Relaxed structures: Ag2CuSnS4

In Ag2CuSnS4, one Sn atom in 4 was replaced by Al, In or Bi. All runs used one cell of 32 atoms, in which the atoms and the lattice relaxed.

Ag2CuSnS4 (I-4), relaxed in PBEsol (our DFT code):
{"group": "I-4", "cell": {"a": 5.615, "c": 10.896}, "sites": [["Ag", "2a", 0, 0, 0], ["Ag", "2c", 0, 0.5, 0.25], ["Cu", "2b", 0, 0, 0.5], ["S", "8g", 0.2302, 0.7645, 0.6175], ["Sn", "2d", 0, 0.5, 0.75]]}

Ag2CuSnS4 (I-4), relaxed in BEEF-vdW (VASP):
{"group": "I-4", "cell": {"a": 5.81, "c": 11.091}, "sites": [["Ag", "2a", 0, 0, 0], ["Ag", "2c", 0, 0.5, 0.25], ["Cu", "2b", 0, 0, 0.5], ["S", "8g", 0.2229, 0.76, 0.6194], ["Sn", "2d", 0, 0.5, 0.75]]}

Ag2CuSnS4 (I-4), relaxed in r2SCAN+D3(BJ)-ATM (our DFT code):
{"group": "I-4", "cell": {"a": 5.687, "c": 10.832}, "sites": [["Ag", "2a", 0, 0, 0], ["Ag", "2c", 0, 0.5, 0.25], ["Cu", "2b", 0, 0, 0.5], ["S", "8g", 0.2249, 0.7616, 0.6186], ["Sn", "2d", 0, 0.5, 0.75]]}

Ag2CuSnS4 (I-4), relaxed in HSE06 (our DFT code):
{"group": "I-4", "cell": {"a": 5.723, "c": 10.947}, "sites": [["Ag", "2a", 0, 0, 0], ["Ag", "2c", 0, 0.5, 0.25], ["Cu", "2b", 0, 0, 0.5], ["S", "8g", 0.224, 0.7582, 0.6203], ["Sn", "2d", 0, 0.5, 0.75]]}

Al substituting for Sn in Ag2CuSnS4 (I-4), 1 in 4, relaxed in r2SCAN (our DFT code):
{"group": "I-4", "cell": {"a": 8.028, "c": 21.599}, "sites": [["Ag", "4e", 0, 0, 0.2484], ["Ag", "4f", 0, 0.5, 0.0051], ["Ag", "8g", 0.242, 0.7504, 0.3781], ["Al", "2b", 0, 0, 0.5], ["Cu", "8g", 0.2458, 0.2472, 0.3772], ["S", "8g", 0.0169, 0.7446, 0.6839], ["S", "8g", 0.0174, 0.2458, 0.9351], ["S", "8g", 0.0189, 0.7418, 0.1827], ["S", "8g", 0.0203, 0.2286, 0.4391], ["Sn", "2a", 0, 0, 0], ["Sn", "2c", 0, 0.5, 0.25], ["Sn", "2d", 0, 0.5, 0.75]]}

Al substituting for Sn in Ag2CuSnS4 (I-4), 1 in 4, relaxed in PBEsol (our DFT code):
{"group": "I-4", "cell": {"a": 7.9, "c": 21.608}, "sites": [["Ag", "4e", 0, 0, 0.2484], ["Ag", "4f", 0, 0.5, 0.0036], ["Ag", "8g", 0.243, 0.7502, 0.3777], ["Al", "2b", 0, 0, 0.5], ["Cu", "8g", 0.2458, 0.2473, 0.3772], ["S", "8g", 0.0159, 0.7491, 0.6833], ["S", "8g", 0.0162, 0.2496, 0.9342], ["S", "8g", 0.0179, 0.7462, 0.1821], ["S", "8g", 0.0183, 0.2328, 0.4387], ["Sn", "2a", 0, 0, 0], ["Sn", "2c", 0, 0.5, 0.25], ["Sn", "2d", 0, 0.5, 0.75]]}

Al substituting for Sn in Ag2CuSnS4 (I-4), 1 in 4, relaxed in BEEF-vdW (VASP):
{"group": "I-4", "cell": {"a": 8.165, "c": 21.995}, "sites": [["Ag", "4e", 0, 0, 0.2481], ["Ag", "4f", 0, 0.5, 0.005], ["Ag", "8g", 0.2418, 0.7507, 0.3781], ["Al", "2b", 0, 0, 0.5], ["Cu", "8g", 0.2448, 0.2468, 0.3775], ["S", "8g", 0.0171, 0.7436, 0.6843], ["S", "8g", 0.0177, 0.2443, 0.9354], ["S", "8g", 0.0191, 0.7402, 0.1829], ["S", "8g", 0.0199, 0.2263, 0.4398], ["Sn", "2a", 0, 0, 0], ["Sn", "2c", 0, 0.5, 0.25], ["Sn", "2d", 0, 0.5, 0.75]]}

Al substituting for Sn in Ag2CuSnS4 (I-4), 1 in 4, relaxed in r2SCAN+D3(BJ)-ATM (our DFT code):
{"group": "I-4", "cell": {"a": 7.999, "c": 21.48}, "sites": [["Ag", "4e", 0, 0, 0.2483], ["Ag", "4f", 0, 0.5, 0.0052], ["Ag", "8g", 0.242, 0.7503, 0.3782], ["Al", "2b", 0, 0, 0.5], ["Cu", "8g", 0.2461, 0.2471, 0.3772], ["S", "8g", 0.0166, 0.7451, 0.6838], ["S", "8g", 0.0171, 0.2463, 0.935], ["S", "8g", 0.0188, 0.7422, 0.1826], ["S", "8g", 0.0205, 0.2288, 0.4391], ["Sn", "2a", 0, 0, 0], ["Sn", "2c", 0, 0.5, 0.25], ["Sn", "2d", 0, 0.5, 0.75]]}

Al substituting for Sn in Ag2CuSnS4 (I-4), 1 in 4, relaxed in HSE06 (our DFT code):
{"group": "I-4", "cell": {"a": 8.057, "c": 21.658}, "sites": [["Ag", "4e", 0, 0, 0.2486], ["Ag", "4f", 0, 0.5, 0.0067], ["Ag", "8g", 0.2433, 0.7509, 0.3779], ["Al", "2b", 0, 0, 0.5], ["Cu", "8g", 0.2451, 0.248, 0.3774], ["S", "8g", 0.0163, 0.7427, 0.6844], ["S", "8g", 0.0165, 0.2452, 0.9366], ["S", "8g", 0.0172, 0.7403, 0.1835], ["S", "8g", 0.0182, 0.2272, 0.4393], ["Sn", "2a", 0, 0, 0], ["Sn", "2c", 0, 0.5, 0.25], ["Sn", "2d", 0, 0.5, 0.75]]}

In substituting for Sn in Ag2CuSnS4 (I-4), 1 in 4, relaxed in r2SCAN (our DFT code):
{"group": "I-4", "cell": {"a": 8.055, "c": 21.843}, "sites": [["Ag", "4e", 0, 0, 0.2521], ["Ag", "4f", 0, 0.5, 0.0016], ["Ag", "8g", 0.2475, 0.7491, 0.3757], ["Cu", "8g", 0.2472, 0.7492, 0.1249], ["In", "2b", 0, 0, 0.5], ["S", "8g", 0.0173, 0.7454, 0.1855], ["S", "8g", 0.0182, 0.2441, 0.9346], ["S", "8g", 0.0188, 0.7415, 0.6834], ["S", "8g", 0.0194, 0.2469, 0.4332], ["Sn", "2a", 0, 0, 0], ["Sn", "2c", 0, 0.5, 0.25], ["Sn", "2d", 0, 0.5, 0.75]]}

In substituting for Sn in Ag2CuSnS4 (I-4), 1 in 4, relaxed in PBEsol (our DFT code):
{"group": "I-4", "cell": {"a": 7.927, "c": 21.832}, "sites": [["Ag", "4e", 0, 0, 0.2518], ["Ag", "4f", 0, 0.5, 0.0012], ["Ag", "8g", 0.2484, 0.7488, 0.3754], ["Cu", "8g", 0.2477, 0.7493, 0.1249], ["In", "2b", 0, 0, 0.5], ["S", "8g", 0.0166, 0.7497, 0.1847], ["S", "8g", 0.0171, 0.2485, 0.9339], ["S", "8g", 0.0174, 0.7461, 0.6828], ["S", "8g", 0.0175, 0.2502, 0.4329], ["Sn", "2a", 0, 0, 0], ["Sn", "2c", 0, 0.5, 0.25], ["Sn", "2d", 0, 0.5, 0.75]]}

In substituting for Sn in Ag2CuSnS4 (I-4), 1 in 4, relaxed in BEEF-vdW (VASP):
{"group": "I-4", "cell": {"a": 8.2, "c": 22.238}, "sites": [["Ag", "4e", 0, 0, 0.2519], ["Ag", "4f", 0, 0.5, 0.0018], ["Ag", "8g", 0.2477, 0.7496, 0.3757], ["Cu", "8g", 0.2468, 0.7483, 0.1248], ["In", "2b", 0, 0, 0.5], ["S", "8g", 0.0172, 0.7438, 0.1857], ["S", "8g", 0.0187, 0.2427, 0.9349], ["S", "8g", 0.019, 0.2456, 0.4335], ["S", "8g", 0.0194, 0.7403, 0.6838], ["Sn", "2a", 0, 0, 0], ["Sn", "2c", 0, 0.5, 0.25], ["Sn", "2d", 0, 0.5, 0.75]]}

In substituting for Sn in Ag2CuSnS4 (I-4), 1 in 4, relaxed in r2SCAN+D3(BJ)-ATM (our DFT code):
{"group": "I-4", "cell": {"a": 8.026, "c": 21.724}, "sites": [["Ag", "4e", 0, 0, 0.2522], ["Ag", "4f", 0, 0.5, 0.0014], ["Ag", "8g", 0.2476, 0.749, 0.3757], ["Cu", "8g", 0.247, 0.7493, 0.125], ["In", "2b", 0, 0, 0.5], ["S", "8g", 0.0171, 0.7459, 0.1854], ["S", "8g", 0.0181, 0.2444, 0.9345], ["S", "8g", 0.0187, 0.7418, 0.6833], ["S", "8g", 0.0193, 0.2472, 0.4332], ["Sn", "2a", 0, 0, 0], ["Sn", "2c", 0, 0.5, 0.25], ["Sn", "2d", 0, 0.5, 0.75]]}

In substituting for Sn in Ag2CuSnS4 (I-4), 1 in 4, relaxed in HSE06 (our DFT code):
{"group": "I-4", "cell": {"a": 8.075, "c": 21.949}, "sites": [["Ag", "4e", 0, 0, 0.2519], ["Ag", "4f", 0, 0.5, 0.0023], ["Ag", "8g", 0.2474, 0.7489, 0.3756], ["Cu", "8g", 0.2471, 0.749, 0.1249], ["In", "2b", 0, 0, 0.5], ["S", "8g", 0.0159, 0.7433, 0.1861], ["S", "8g", 0.0169, 0.2429, 0.9356], ["S", "8g", 0.0173, 0.7399, 0.6842], ["S", "8g", 0.0183, 0.2455, 0.4336], ["Sn", "2a", 0, 0, 0], ["Sn", "2c", 0, 0.5, 0.25], ["Sn", "2d", 0, 0.5, 0.75]]}

Bi substituting for Sn in Ag2CuSnS4 (I-4), 1 in 4, relaxed in r2SCAN (our DFT code):
{"group": "I-4", "cell": {"a": 8.094, "c": 21.921}, "sites": [["Ag", "4e", 0, 0, 0.2522], ["Ag", "4f", 0, 0.5, 0.0008], ["Ag", "8g", 0.2472, 0.7505, 0.8746], ["Bi", "2b", 0, 0, 0.5], ["Cu", "8g", 0.245, 0.7514, 0.1266], ["S", "8g", 0.0165, 0.745, 0.1859], ["S", "8g", 0.0193, 0.2428, 0.9349], ["S", "8g", 0.0194, 0.7409, 0.6842], ["S", "8g", 0.0199, 0.2537, 0.4297], ["Sn", "2a", 0, 0, 0], ["Sn", "2c", 0, 0.5, 0.25], ["Sn", "2d", 0, 0.5, 0.75]]}

Bi substituting for Sn in Ag2CuSnS4 (I-4), 1 in 4, relaxed in PBEsol (our DFT code):
{"group": "I-4", "cell": {"a": 7.965, "c": 21.892}, "sites": [["Ag", "4e", 0, 0, 0.2518], ["Ag", "4f", 0, 0.5, 0.0007], ["Ag", "8g", 0.2479, 0.7503, 0.8748], ["Bi", "2b", 0, 0, 0.5], ["Cu", "8g", 0.2457, 0.7519, 0.1265], ["S", "8g", 0.015, 0.7494, 0.1852], ["S", "8g", 0.0179, 0.2472, 0.9342], ["S", "8g", 0.018, 0.7454, 0.6835], ["S", "8g", 0.0186, 0.2584, 0.4292], ["Sn", "2a", 0, 0, 0], ["Sn", "2c", 0, 0.5, 0.25], ["Sn", "2d", 0, 0.5, 0.75]]}

Bi substituting for Sn in Ag2CuSnS4 (I-4), 1 in 4, relaxed in BEEF-vdW (VASP):
{"group": "I-4", "cell": {"a": 8.237, "c": 22.326}, "sites": [["Ag", "4e", 0, 0, 0.2522], ["Ag", "4f", 0, 0.5, 0.0008], ["Ag", "8g", 0.2472, 0.7506, 0.8748], ["Bi", "2b", 0, 0, 0.5], ["Cu", "8g", 0.2452, 0.7516, 0.1267], ["S", "8g", 0.0167, 0.7434, 0.1862], ["S", "8g", 0.0194, 0.2412, 0.9352], ["S", "8g", 0.0194, 0.7395, 0.6846], ["S", "8g", 0.0203, 0.2521, 0.43], ["Sn", "2a", 0, 0, 0], ["Sn", "2c", 0, 0.5, 0.25], ["Sn", "2d", 0, 0.5, 0.75]]}

Bi substituting for Sn in Ag2CuSnS4 (I-4), 1 in 4, relaxed in r2SCAN+D3(BJ)-ATM (our DFT code):
{"group": "I-4", "cell": {"a": 8.062, "c": 21.8}, "sites": [["Ag", "4e", 0, 0, 0.2523], ["Ag", "4f", 0, 0.5, 0.0007], ["Ag", "8g", 0.247, 0.7504, 0.8747], ["Bi", "2b", 0, 0, 0.5], ["Cu", "8g", 0.245, 0.7514, 0.1266], ["S", "8g", 0.0162, 0.7454, 0.1859], ["S", "8g", 0.0193, 0.7413, 0.6841], ["S", "8g", 0.0194, 0.2431, 0.9348], ["S", "8g", 0.0196, 0.254, 0.4296], ["Sn", "2a", 0, 0, 0], ["Sn", "2c", 0, 0.5, 0.25], ["Sn", "2d", 0, 0.5, 0.75]]}

Bi substituting for Sn in Ag2CuSnS4 (I-4), 1 in 4, relaxed in HSE06 (our DFT code):
{"group": "I-4", "cell": {"a": 8.12, "c": 21.989}, "sites": [["Ag", "4e", 0, 0, 0.2507], ["Ag", "4f", 0, 0.5, 0.5002], ["Ag", "8g", 0.2462, 0.7504, 0.8738], ["Bi", "2b", 0, 0, 0.5], ["Cu", "8g", 0.2478, 0.752, 0.1262], ["S", "8g", 0.0166, 0.741, 0.1858], ["S", "8g", 0.0172, 0.2405, 0.9354], ["S", "8g", 0.0174, 0.7402, 0.6856], ["S", "8g", 0.0177, 0.2478, 0.4318], ["Sn", "2a", 0, 0, 0], ["Sn", "2c", 0, 0.5, 0.25], ["Sn", "2d", 0, 0.5, 0.75]]}
